Relaxed structures: BaSrTi2O6

In BaSrTi2O6, one Ti atom in 8 (site 1 of 2) was replaced by Fe, Ni or In. All runs used one cell of 40 atoms, in which the atoms and the lattice relaxed.

BaSrTi2O6 (P4mm), relaxed in PBEsol (VASP):
{"group": "P4mm", "cell": {"a": 3.933, "c": 7.953}, "sites": [["Ba", "1b", 0.5, 0.5, 0.7102], ["O", "1a", 0, 0, 0.2177], ["O", "1a", 0, 0, 0.7225], ["O", "2c", 0, 0.5, 0.4595], ["O", "2c", 0, 0.5, 0.9767], ["Sr", "1b", 0.5, 0.5, 0.208], ["Ti", "1a", 0, 0, 0.4489], ["Ti", "1a", 0, 0, 0.9602]]}

Fe substituting for Ti (site 1 of 2) in BaSrTi2O6 (P4mm), 1 in 8, spin-polarized, relaxed in PBEsol (VASP):
{"group": "I4mm", "cell": {"a": 7.846, "c": 15.784}, "sites": [["Ba", "8c", 0.2475, 0.2475, 0.1428], ["Fe", "2a", 0, 0, 0.0161], ["O", "2a", 0, 0, 0.1293], ["O", "2a", 0, 0, 0.3926], ["O", "2a", 0, 0, 0.6422], ["O", "2a", 0, 0, 0.8958], ["O", "4b", 0, 0.5, 0.1404], ["O", "4b", 0, 0.5, 0.3915], ["O", "8d", 0, 0.2487, 0.0114], ["O", "8d", 0, 0.2487, 0.2695], ["O", "8d", 0, 0.2491, 0.5126], ["O", "8d", 0, 0.2494, 0.7718], ["Sr", "8c", 0.2468, 0.2468, 0.8972], ["Ti", "2a", 0, 0, 0.2789], ["Ti", "2a", 0, 0, 0.5214], ["Ti", "2a", 0, 0, 0.7743], ["Ti", "4b", 0, 0.5, 0.0185], ["Ti", "4b", 0, 0.5, 0.2737]]}

Ni substituting for Ti (site 1 of 2) in BaSrTi2O6 (P4mm), 1 in 8, relaxed in PBEsol (VASP):
{"group": "I4mm", "cell": {"a": 7.838, "c": 15.776}, "sites": [["Ba", "8c", 0.2464, 0.2464, 0.1432], ["Ni", "2a", 0, 0, 0.0157], ["O", "2a", 0, 0, 0.136], ["O", "2a", 0, 0, 0.3917], ["O", "2a", 0, 0, 0.6415], ["O", "2a", 0, 0, 0.8944], ["O", "4b", 0, 0.5, 0.1398], ["O", "4b", 0, 0.5, 0.3923], ["O", "8d", 0, 0.2459, 0.0114], ["O", "8d", 0, 0.2499, 0.5125], ["O", "8d", 0, 0.25, 0.2707], ["O", "8d", 0, 0.25, 0.7713], ["Sr", "8c", 0.2472, 0.2472, 0.8961], ["Ti", "2a", 0, 0, 0.2759], ["Ti", "2a", 0, 0, 0.5206], ["Ti", "2a", 0, 0, 0.7743], ["Ti", "4b", 0, 0.5, 0.0188], ["Ti", "4b", 0, 0.5, 0.2741]]}

In substituting for Ti (site 1 of 2) in BaSrTi2O6 (P4mm), 1 in 8, spin-polarized, relaxed in PBEsol (VASP):
40
Lattice="-0.0065 7.9758 -0.0016 -7.9758 0.0065 -0.0016 3.9863 3.983 7.9465" pbc="T T T"
O -4.005 2.046 0.2
O -0.036 2.116 0.184
O -6.007 4.009 0.216
O -2.047 4.005 0.2
O -0.038 5.883 0.168
O -4.009 6.006 0.216
O -5.89 8.014 0.166
O -2.122 8.011 0.183
Ti -3.934 3.933 0.26
Ti 0.065 3.989 0.299
Ti -3.996 7.911 0.298
In -0.011 7.98 0.275
O -4.01 4.01 2.222
O -0.02 4.004 2.249
O -4.011 7.995 2.247
Ba -5.966 1.985 2.285
Ba -1.984 1.984 2.286
Ba -5.972 5.971 2.286
Ba -1.985 5.966 2.285
O -0.023 7.992 2.424
Ti -3.929 3.929 4.284
Ti 0.054 3.925 4.345
O -2.026 4.011 4.263
O 1.946 4.008 4.252
O -4.015 6.03 4.25
Ti -3.932 7.921 4.343
Ti 0.057 7.912 4.324
O -2.044 8 4.344
O -4.018 10.001 4.261
O -0.031 10.013 4.344
O -0.028 6.015 4.366
O 1.954 7.997 4.366
O -4.046 4.046 6.1
O -0.02 4.015 6.207
Sr 2.022 5.947 6.25
O -4.022 7.995 6.205
Sr -1.948 5.952 6.258
O -0.065 8.034 6.259
Sr -1.952 9.921 6.263
Sr 2.017 9.917 6.258
